Relaxed structures: ZrN

In ZrN, every Zr atom was replaced by Sc, Cr or Hf. Each began in the structure of ZrN, and the atoms and the lattice relaxed within its symmetry.

ZrN (Fm-3m), relaxed in LDA (GPAW):
{"group": "Fm-3m", "cell": {"a": 4.511}, "sites": [["N", "4a", 0, 0, 0], ["Zr", "4b", 0, 0, 0.5]]}

ScN (Fm-3m), relaxed in LDA (GPAW):
{"group": "Fm-3m", "cell": {"a": 4.422}, "sites": [["N", "4a", 0, 0, 0], ["Sc", "4b", 0, 0, 0.5]]}
